Relaxed structures: ScTeCl

Biaxial strain was applied to a sheet of ScTeCl in its plane. Positive strain is tensile. Only the atoms relaxed in the strained cells.

A sheet of ScTeCl, relaxed in PBEsol (Quantum ESPRESSO):
3
Lattice="3.8607 0 0 -1.9303 3.3434 0 0 0 16.0939" pbc="T T F"
Te 1.93 1.114 6.461
Sc 0 2.229 8.147
Cl 0 0 9.605

A sheet of ScTeCl, relaxed in PBE (VASP):
3
Lattice="3.939 0 0 -1.9695 3.4113 0 0 0 16.0939" pbc="T T F"
Te 1.97 1.137 6.455
Sc 0 2.274 8.14
Cl 0 0 9.618

A sheet of ScTeCl, +1% biaxial strain in its plane, relaxed in PBEsol (Quantum ESPRESSO):
3
Lattice="3.8993 0 0 -1.9497 3.3769 0 0 0 16.0939" pbc="T T F"
Te 1.95 1.126 6.478
Sc 0 2.251 8.145
Cl 0 0 9.59

A sheet of ScTeCl, +2% biaxial strain in its plane, relaxed in PBEsol (Quantum ESPRESSO):
3
Lattice="3.9379 0 0 -1.969 3.4104 0 0 0 16.0939" pbc="T T F"
Te 1.969 1.137 6.495
Sc 0 2.274 8.143
Cl 0 0 9.574

A sheet of ScTeCl, +3% biaxial strain in its plane, relaxed in PBEsol (Quantum ESPRESSO):
3
Lattice="3.9765 0 0 -1.9883 3.4438 0 0 0 16.0939" pbc="T T F"
Te 1.988 1.148 6.513
Sc 0 2.296 8.141
Cl 0 0 9.559

A sheet of ScTeCl, +3% biaxial strain in its plane, relaxed in PBE (VASP):
3
Lattice="4.0575 0 0 -2.0287 3.5139 0 0 0 16.0939" pbc="T T F"
Te 2.029 1.171 6.507
Sc 0 2.343 8.133
Cl 0 0 9.573

A sheet of ScTeCl, +3% biaxial strain in its plane, relaxed in r2SCAN (VASP):
3
Lattice="4.0614 0 0 -2.0307 3.5173 0 0 0 16.0939" pbc="T T F"
Te 2.031 1.172 6.523
Sc 0 2.345 8.128
Cl 0 0 9.562
